NaAg3TiS4 (P-43m)

NaAg3TiS4 was derived from NaAg3ZrTe4 (P-43m) by replacing Te by S, then replacing Zr by Ti.

Method
The geometry is from r2SCAN (our DFT code, 500 eV cutoff) under symmetry constraints. Single-point runs followed with the hybrid HSE06 (VASP). Values from PBEsol (our DFT code) follow a separate relaxation.

Computing times, on virtual CPUs of a shared Intel Xeon server
Method | k-points | One run
r2SCAN (our DFT code) | 5×5×5 | 72 s on 1 CPU
PBEsol (our DFT code) | 5×5×5 | 31 s on 1 CPU
MVS (VASP) | 5×5×5 | not given
HSE06 (VASP) | 3×3×3 | not given
One run is the wall time to compute the 9-atom cell from scratch, at fixed geometry with those k-points, plus any analysis of its bands, orbitals and charges, which differs between methods.

The formation energy's elemental references include the S8 molecule.

Structure
data_NaAg3TiS4
_symmetry_space_group_name_H-M 'P-43m'
_symmetry_Int_Tables_number 215
_cell_length_a 6.024
_cell_length_b 6.024
_cell_length_c 6.024
_cell_angle_alpha 90
_cell_angle_beta 90
_cell_angle_gamma 90
loop_
_atom_site_label
_atom_site_fract_x
_atom_site_fract_y
_atom_site_fract_z
Na1 0 0 0
Ti1 0.5 0.5 0.5
Ag1 0 0.5 0.5
S1 0.2777 0.2777 0.2777

Na has 4 S at 2.90 Å.

Stability
At 0 K, r2SCAN finds no imaginary vibration at the zone centre.

Properties
Band gap (eV): r2SCAN gives 1.78, HSE06 gives 2.51, PBEsol gives 1.40
Formation energy (eV/atom): r2SCAN gives −0.850, PBEsol gives −0.733
Volume per atom (Å³): r2SCAN gives 24.29, PBEsol gives 23.23
Mean static permittivity: r2SCAN gives 7.5, PBEsol gives 7.7
Bulk modulus (GPa): PBEsol gives 41
Harmonic-mean electron mass (m_e): PBEsol gives 0.624

In r2SCAN the gap is indirect; the valence edge is mainly S p and Ag d; the conduction edge is mainly Ti d. MVS in the program VASP disagrees on the harmonic-mean electron mass, giving 1.933 m_e.